Relaxed structures: NaNO2

Films of NaNO2 with (110) faces were cut to different thicknesses. Each has the bulk's composition, and bare surfaces. The in-plane lattice was held at the bulk's, and all atoms relaxed.

The (110) surface of NaNO2 (Imm2), 6.1 Å film, relaxed in r2SCAN (VASP):
8
Lattice="4.2175 0.0161 0 -0.6494 4.1673 0 0 0 17.2182" pbc="T T F"
O 1.603 2.302 6.637
N 0.444 2.344 7.117
Na 2.945 0.445 7.237
O 0.134 3.465 7.64
O 3.013 1.009 9.578
Na -0.412 3.309 9.981
N 1.857 1.138 10.101
O 1.633 2.277 10.581

The (110) surface of NaNO2 (Imm2), 6.1 Å film, relaxed in PBE (VASP):
8
Lattice="4.3216 0 0 -0.6816 4.2675 0 0 0 17.2182" pbc="T T F"
O 1.587 2.379 6.572
N 0.42 2.424 7.055
Na 2.998 0.476 7.19
O 0.107 3.55 7.584
O 3.09 1.006 9.634
Na -0.401 3.375 10.028
N 1.929 1.137 10.164
O 1.7 2.282 10.646

The (110) surface of NaNO2 (Imm2), 9.1 Å film, relaxed in r2SCAN (VASP):
12
Lattice="4.2175 0.0161 0 -0.6494 4.1673 0 0 0 20.2508" pbc="T T F"
O 1.626 2.27 6.678
N 0.474 2.31 7.18
Na 2.982 0.401 7.256
O 0.176 3.424 7.722
O 3.036 1.046 9.569
N 1.902 1.11 10.125
Na -0.399 3.341 10.125
O 1.66 2.22 10.682
O -0.408 3.922 12.529
Na 1.031 2.065 12.995
N 2.662 4.057 13.071
O 3.09 1.021 13.573

The (110) surface of NaNO2 (Imm2), 9.1 Å film, relaxed in PBE (VASP):
12
Lattice="4.3216 0 0 -0.6816 4.2675 0 0 0 20.2508" pbc="T T F"
O 1.58 2.38 6.56
N 0.417 2.424 7.057
Na 3.003 0.466 7.156
O 0.113 3.544 7.6
O 3.079 1.06 9.561
N 1.94 1.124 10.125
Na -0.421 3.422 10.125
O 1.698 2.238 10.69
O -0.385 3.968 12.651
Na 1.123 2.069 13.094
N 2.783 4.092 13.194
O 3.237 0.966 13.691

The (110) surface of NaNO2 (Imm2), 12.1 Å film, relaxed in r2SCAN (VASP):
16
Lattice="4.2175 0.0161 0 -0.6494 4.1673 0 0 0 23.2834" pbc="T T F"
O 1.654 2.244 6.73
N 0.502 2.284 7.23
Na 3.01 0.379 7.314
O 0.203 3.399 7.771
O 3.058 1.017 9.623
N 1.927 1.08 10.19
Na -0.364 3.302 10.158
O 1.695 2.184 10.761
O -0.379 3.952 12.523
Na 1.05 2.096 13.125
N 2.712 4.024 13.094
O 3.121 0.963 13.661
O 1.057 2.671 15.512
Na 2.498 0.815 15.97
N -0.091 2.79 16.053
O -0.313 3.922 16.554

The (110) surface of NaNO2 (Imm2), 12.1 Å film, relaxed in PBE (VASP):
16
Lattice="4.3216 0 0 -0.6816 4.2675 0 0 0 23.2834" pbc="T T F"
O 1.576 2.382 6.548
N 0.414 2.426 7.047
Na 2.999 0.471 7.152
O 0.111 3.545 7.593
O 3.07 1.066 9.551
N 1.936 1.125 10.13
Na -0.417 3.416 10.099
O 1.701 2.23 10.713
O -0.397 4.021 12.57
Na 1.107 2.116 13.184
N 2.796 4.078 13.154
O 3.24 0.92 13.733
O 1.152 2.657 15.691
Na 2.664 0.757 16.132
N -0.002 2.781 16.237
O -0.227 3.921 16.735

The (110) surface of NaNO2 (Imm2), 15.2 Å film, relaxed in r2SCAN (VASP):
20
Lattice="4.2175 0.0161 0 -0.6494 4.1673 0 0 0 26.3161" pbc="T T F"
O 1.686 2.226 6.796
N 0.533 2.265 7.296
Na 3.041 0.357 7.371
O 0.234 3.38 7.837
O 3.082 0.99 9.684
N 1.949 1.052 10.247
Na -0.348 3.274 10.232
O 1.715 2.157 10.817
O -0.352 3.925 12.581
Na 1.086 2.058 13.158
N 2.74 3.997 13.158
O 3.157 0.932 13.735
O 1.085 2.695 15.5
Na 2.513 0.834 16.084
N -0.043 2.752 16.069
O -0.283 3.86 16.632
O 2.526 1.425 18.479
Na 3.315 3.736 18.945
N 1.378 1.544 19.02
O 1.157 2.676 19.52

The (110) surface of NaNO2 (Imm2), 15.2 Å film, relaxed in PBE (VASP):
20
Lattice="4.3216 0 0 -0.6816 4.2675 0 0 0 26.3161" pbc="T T F"
O 1.603 2.364 6.538
N 0.441 2.405 7.037
Na 3.024 0.451 7.14
O 0.136 3.525 7.582
O 3.085 1.054 9.539
N 1.951 1.111 10.119
Na -0.405 3.406 10.093
O 1.716 2.216 10.703
O -0.41 4.025 12.56
Na 1.108 2.106 13.158
N 2.789 4.076 13.158
O 3.242 0.909 13.756
O 1.121 2.723 15.613
Na 2.63 0.817 16.223
N -0.007 2.782 16.197
O -0.242 3.892 16.777
O 2.663 1.37 18.734
Na 3.494 3.737 19.176
N 1.509 1.495 19.28
O 1.285 2.635 19.778
